Relaxed structures: TiO2

Biaxial strain was applied to TiO2 in the (110) plane. Positive strain is tensile. The atoms and the rest of the lattice relaxed, so that the only stress is the imposed one.

TiO2 (P42/mnm), -3% biaxial strain in the (110) plane, relaxed in LDA (VASP):
{"group": "Cmmm", "cell": {"a": 6.248, "b": 6.514, "c": 2.835}, "sites": [["O", "4g", 0.1976, 0, 0], ["O", "4j", 0, 0.3014, 0.5], ["Ti", "2b", 0, 0.5, 0], ["Ti", "2d", 0, 0, 0.5]]}

TiO2 (P42/mnm), -1.5% biaxial strain in the (110) plane, relaxed in LDA (VASP):
{"group": "Cmmm", "cell": {"a": 6.344, "b": 6.478, "c": 2.879}, "sites": [["O", "4g", 0.1969, 0, 0], ["O", "4j", 0, 0.3027, 0.5], ["Ti", "2b", 0, 0.5, 0], ["Ti", "2d", 0, 0, 0.5]]}

TiO2 (P42/mnm), +1.5% biaxial strain in the (110) plane, relaxed in LDA (VASP):
{"group": "Cmmm", "cell": {"a": 6.406, "b": 6.538, "c": 2.967}, "sites": [["O", "4h", 0.195, 0.5, 0.5], ["O", "4i", 0, 0.1953, 0], ["Ti", "2b", 0, 0.5, 0], ["Ti", "2d", 0, 0, 0.5]]}

TiO2 (P42/mnm), +3% biaxial strain in the (110) plane, relaxed in LDA (VASP):
{"group": "Cmmm", "cell": {"a": 6.371, "b": 6.634, "c": 3.011}, "sites": [["O", "4h", 0.1939, 0.5, 0.5], ["O", "4i", 0, 0.1944, 0], ["Ti", "2b", 0, 0.5, 0], ["Ti", "2d", 0, 0, 0.5]]}

TiO2 (P42/mnm), +3% biaxial strain in the (110) plane, other dimensions held, relaxed in LDA (VASP):
{"group": "Cmmm", "cell": {"a": 6.441, "b": 6.634, "c": 3.011}, "sites": [["O", "4h", 0.1936, 0.5, 0.5], ["O", "4i", 0, 0.1939, 0], ["Ti", "2b", 0, 0.5, 0], ["Ti", "2d", 0, 0, 0.5]]}
